Relaxed structures: Ca3ZnMnO6

In Ca3ZnMnO6, one Zn atom in 4 was replaced by Mg, Co or Cu. All runs used one cell of 44 atoms, in which the atoms and the lattice relaxed.

Mg substituting for Zn in Ca3ZnMnO6 (R-3c), 1 in 4, spin-polarized, not the ground state, relaxed in r2SCAN:
{"group": "R32", "cell": {"a": 9.112, "c": 21.121}, "sites": [["Ca", "9d", 0, 0.6365, 0], ["Ca", "9e", 0, 0.637, 0.5], ["Ca", "18f", 0.001, 0.363, 0.7497], ["Mg", "3b", 0, 0, 0.5], ["Mn", "6c", 0, 0, 0.1251], ["Mn", "6c", 0, 0, 0.3755], ["O", "18f", 0.0238, 0.8455, 0.9288], ["O", "18f", 0.024, 0.1781, 0.1788], ["O", "18f", 0.0253, 0.1788, 0.6785], ["O", "18f", 0.0257, 0.8481, 0.4298], ["Zn", "3a", 0, 0, 0], ["Zn", "6c", 0, 0, 0.2503]]}

Mg substituting for Zn in Ca3ZnMnO6 (R-3c), 1 in 4, spin-polarized, not the ground state, relaxed in PBEsol:
{"group": "R32", "cell": {"a": 9.053, "c": 21.067}, "sites": [["Ca", "9d", 0, 0.6363, 0], ["Ca", "9e", 0, 0.6367, 0.5], ["Ca", "18f", 0.001, 0.3632, 0.7497], ["Mg", "3b", 0, 0, 0.5], ["Mn", "6c", 0, 0, 0.1251], ["Mn", "6c", 0, 0, 0.3754], ["O", "18f", 0.0238, 0.8448, 0.9287], ["O", "18f", 0.024, 0.1789, 0.1787], ["O", "18f", 0.0251, 0.1795, 0.6784], ["O", "18f", 0.0255, 0.8471, 0.4296], ["Zn", "3a", 0, 0, 0], ["Zn", "6c", 0, 0, 0.2502]]}

Co substituting for Zn in Ca3ZnMnO6 (R-3c), 1 in 4, spin-polarized, not the ground state, relaxed in r2SCAN:
{"group": "R32", "cell": {"a": 9.11, "c": 21.107}, "sites": [["Ca", "9d", 0, 0.6369, 0], ["Ca", "9e", 0, 0.6378, 0.5], ["Ca", "18f", 0.0007, 0.3629, 0.7502], ["Co", "3b", 0, 0, 0.5], ["Mn", "6c", 0, 0, 0.1252], ["Mn", "6c", 0, 0, 0.3759], ["O", "18f", 0.0234, 0.8452, 0.9287], ["O", "18f", 0.0238, 0.1779, 0.1789], ["O", "18f", 0.0254, 0.1787, 0.6783], ["O", "18f", 0.0265, 0.8477, 0.4296], ["Zn", "3a", 0, 0, 0], ["Zn", "6c", 0, 0, 0.2505]]}

Co substituting for Zn in Ca3ZnMnO6 (R-3c), 1 in 4, spin-polarized, not the ground state, relaxed in PBEsol:
{"group": "R32", "cell": {"a": 9.051, "c": 21.016}, "sites": [["Ca", "9d", 0, 0.6364, 0], ["Ca", "9e", 0, 0.6374, 0.5], ["Ca", "18f", 0.001, 0.3632, 0.7502], ["Co", "3b", 0, 0, 0.5], ["Mn", "6c", 0, 0, 0.1254], ["Mn", "6c", 0, 0, 0.3766], ["O", "18f", 0.0228, 0.8439, 0.9286], ["O", "18f", 0.0233, 0.1783, 0.179], ["O", "18f", 0.0255, 0.1795, 0.6779], ["O", "18f", 0.0269, 0.8474, 0.4303], ["Zn", "3a", 0, 0, 0], ["Zn", "6c", 0, 0, 0.2509]]}

Cu substituting for Zn in Ca3ZnMnO6 (R-3c), 1 in 4, spin-polarized, not the ground state, relaxed in r2SCAN (doubtful):
{"group": "C2", "cell": {"a": 15.073, "b": 9.12, "c": 8.786, "beta": 122.84}, "sites": [["Ca", "2a", 0, 0.2619, 0], ["Ca", "2b", 0, 0.768, 0.5], ["Ca", "4c", 0.0676, 0.9425, 0.8837], ["Ca", "4c", 0.0694, 0.4461, 0.3864], ["Ca", "4c", 0.1816, 0.8038, 0.3619], ["Ca", "4c", 0.1835, 0.3064, 0.8665], ["Ca", "4c", 0.2478, 0.9853, 0.747], ["Cu", "2b", 0, 0.1767, 0.5], ["Mn", "4c", 0.1251, 0.1195, 0.3761], ["Mn", "4c", 0.1253, 0.6227, 0.8752], ["O", "4c", 0.0171, 0.1899, 0.7402], ["O", "4c", 0.0176, 0.6861, 0.2484], ["O", "4c", 0.0847, 0.4565, 0.9548], ["O", "4c", 0.0883, 0.9503, 0.4482], ["O", "4c", 0.1003, 0.0256, 0.1641], ["O", "4c", 0.1025, 0.5211, 0.6683], ["O", "4c", 0.1482, 0.7257, 0.0821], ["O", "4c", 0.1483, 0.2203, 0.5859], ["O", "4c", 0.1655, 0.2905, 0.298], ["O", "4c", 0.1661, 0.7897, 0.7966], ["O", "4c", 0.2314, 0.0597, 0.9999], ["O", "4c", 0.2317, 0.5605, 0.5015], ["Zn", "2a", 0, 0.6237, 0], ["Zn", "4c", 0.2494, 0.1264, 0.2497]]}

Cu substituting for Zn in Ca3ZnMnO6 (R-3c), 1 in 4, spin-polarized, not the ground state, relaxed in PBEsol:
{"group": "C2", "cell": {"a": 15.022, "b": 9.058, "c": 8.75, "beta": 123.03}, "sites": [["Ca", "2a", 0, 0.2618, 0], ["Ca", "2b", 0, 0.7677, 0.5], ["Ca", "4c", 0.0676, 0.9423, 0.8839], ["Ca", "4c", 0.0692, 0.4457, 0.3864], ["Ca", "4c", 0.1817, 0.804, 0.3623], ["Ca", "4c", 0.1834, 0.3065, 0.8662], ["Ca", "4c", 0.2479, 0.9855, 0.7471], ["Cu", "2b", 0, 0.1757, 0.5], ["Mn", "4c", 0.1249, 0.1195, 0.3761], ["Mn", "4c", 0.1253, 0.6229, 0.8753], ["O", "4c", 0.0172, 0.1904, 0.7411], ["O", "4c", 0.0179, 0.6868, 0.2491], ["O", "4c", 0.0847, 0.4556, 0.9545], ["O", "4c", 0.0881, 0.9499, 0.4482], ["O", "4c", 0.0998, 0.0249, 0.1635], ["O", "4c", 0.102, 0.5212, 0.6675], ["O", "4c", 0.1488, 0.2207, 0.5863], ["O", "4c", 0.1488, 0.7259, 0.0831], ["O", "4c", 0.1655, 0.2911, 0.2979], ["O", "4c", 0.166, 0.7907, 0.7969], ["O", "4c", 0.231, 0.0594, 0.9991], ["O", "4c", 0.2315, 0.5599, 0.5006], ["Zn", "2a", 0, 0.6236, 0], ["Zn", "4c", 0.2493, 0.1265, 0.2497]]}
